Crystal record: Rb3LiAg2Bi2 (Pm)

This crystal was derived from Rb3NaAg2Bi2 (Pm) by replacing Na by Li.

PBEsol: plane-wave DFT (VASP), gave the structure
HSE06: hybrid DFT (VASP), at the PBEsol geometry
PET-OMat-S: machine-learned potential, relaxed for itself

Computing times, on virtual CPUs of a shared Intel Xeon server
Method | k-points | One run
PBEsol (VASP) | 4×4×4 | 4 min on 1 CPU
HSE06 (VASP) | 2×2×2 | 2 min on 6 CPUs
DSH (VASP) | 2×2×2 | 2.4 min on 6 CPUs
PET-OMat-S | n/a | under 1 s on 1 CPU
One run is the wall time to compute the 8-atom cell from scratch, at fixed geometry with those k-points, plus any analysis of its bands, orbitals and charges, which differs between methods. One run of DSH (VASP) leaves out the run for its permittivity.

Spin-orbit coupling is left out of the properties listed below, though the crystal holds Bi.

data_Rb3LiAg2Bi2
_symmetry_space_group_name_H-M 'Pm'
_symmetry_Int_Tables_number 6
_cell_length_a 6.803
_cell_length_b 5.968
_cell_length_c 7.018
_cell_angle_alpha 90
_cell_angle_beta 99.21
_cell_angle_gamma 90
loop_
_atom_site_label
_atom_site_fract_x
_atom_site_fract_y
_atom_site_fract_z
Li1 0.3414 0.5 0.3899
Rb1 0.0319 0 0.0106
Rb2 0.6465 0 0.3403
Rb3 0.9124 0.5 0.6424
Ag1 0.4433 0.2476 0.7908
Bi1 0.1912 0 0.5201
Bi2 0.6522 0.5 0.0822

Property | Method and value
Band gap (eV) | PBEsol gives 0.61, HSE06 gives 1.10
Formation energy (eV/atom) | PBEsol gives −0.242, PET-OMat-S gives −0.251
Volume per atom (Å³) | PBEsol gives 35.16, PET-OMat-S gives 38.01
Bulk modulus (GPa) | PBEsol gives 16
Harmonic-mean electron mass (m_e) | PBEsol gives 0.223
Harmonic-mean hole mass (m_e) | PBEsol gives 1.41

In PBEsol the gap is indirect; the valence edge is mainly Bi p. rMS-RPBEl in the program VASP has no result, as its relaxation didn't settle in 14 steps.

At 0 K, PBEsol finds no imaginary vibration at the zone centre, though PET-OMat-S finds it unstable against strain.